Relaxed structures: Pb2HfTiO6

Biaxial strain was applied to Pb2HfTiO6 in the (100) plane. Positive strain is tensile. Indices refer to the conventional cell of the ordered crystal (Pmm2). On the tetragonal axes of the simpler crystal in which Ti and Hf aren't told apart, (100) is of the type {100}. The atoms and the rest of the lattice relaxed, so that the only stress is the imposed one.

Pb2HfTiO6 (Pmm2), -1% biaxial strain in the (100) plane, relaxed in PBEsol (VASP):
{"group": "Pmm2", "cell": {"a": 4.043, "b": 7.856, "c": 4.137}, "sites": [["Hf", "1c", 0.5, 0, 0.4449], ["O", "1a", 0, 0, 0.5041], ["O", "1b", 0, 0.5, 0.4974], ["O", "1c", 0.5, 0, 0.9674], ["O", "1d", 0.5, 0.5, 0.9941], ["O", "2h", 0.5, 0.2603, 0.5085], ["Pb", "2g", 0, 0.2586, 0.8854], ["Ti", "1d", 0.5, 0.5, 0.4241]]}

Pb2HfTiO6 (Pmm2), -0.5% biaxial strain in the (100) plane, relaxed in PBEsol (VASP):
{"group": "Pmm2", "cell": {"a": 4.029, "b": 7.896, "c": 4.158}, "sites": [["Hf", "1c", 0.5, 0, 0.4436], ["O", "1a", 0, 0, 0.5068], ["O", "1b", 0, 0.5, 0.4994], ["O", "1c", 0.5, 0, 0.9681], ["O", "1d", 0.5, 0.5, 0.9964], ["O", "2h", 0.5, 0.2601, 0.5077], ["Pb", "2g", 0, 0.2584, 0.8831], ["Ti", "1d", 0.5, 0.5, 0.4237]]}

Pb2HfTiO6 (Pmm2), +0.5% biaxial strain in the (100) plane, relaxed in PBEsol (VASP):
{"group": "Pmm2", "cell": {"a": 4.001, "b": 7.975, "c": 4.2}, "sites": [["Hf", "1c", 0.5, 0, 0.4406], ["O", "1a", 0, 0, 0.5122], ["O", "1b", 0, 0.5, 0.5033], ["O", "1c", 0.5, 0, 0.9699], ["O", "1d", 0.5, 0.5, 0.0011], ["O", "2h", 0.5, 0.2598, 0.5064], ["Pb", "2g", 0, 0.2581, 0.8785], ["Ti", "1d", 0.5, 0.5, 0.4227]]}

Pb2HfTiO6 (Pmm2), +1% biaxial strain in the (100) plane, relaxed in PBEsol (VASP):
{"group": "Pmm2", "cell": {"a": 3.987, "b": 8.015, "c": 4.221}, "sites": [["Hf", "1c", 0.5, 0, 0.439], ["O", "1a", 0, 0, 0.5149], ["O", "1b", 0, 0.5, 0.5052], ["O", "1c", 0.5, 0, 0.9709], ["O", "1d", 0.5, 0.5, 0.0034], ["O", "2h", 0.5, 0.2596, 0.5058], ["Pb", "2g", 0, 0.2579, 0.8762], ["Ti", "1d", 0.5, 0.5, 0.4223]]}

Pb2HfTiO6 (Pmm2), +1% biaxial strain in the (100) plane, other dimensions held, relaxed in PBEsol (VASP):
{"group": "Pmm2", "cell": {"a": 4.015, "b": 8.015, "c": 4.221}, "sites": [["Hf", "1c", 0.5, 0, 0.4403], ["O", "1a", 0, 0, 0.512], ["O", "1b", 0, 0.5, 0.5051], ["O", "1c", 0.5, 0, 0.9716], ["O", "1d", 0.5, 0.5, 0.0044], ["O", "2h", 0.5, 0.2597, 0.507], ["Pb", "2g", 0, 0.2579, 0.8746], ["Ti", "1d", 0.5, 0.5, 0.4228]]}
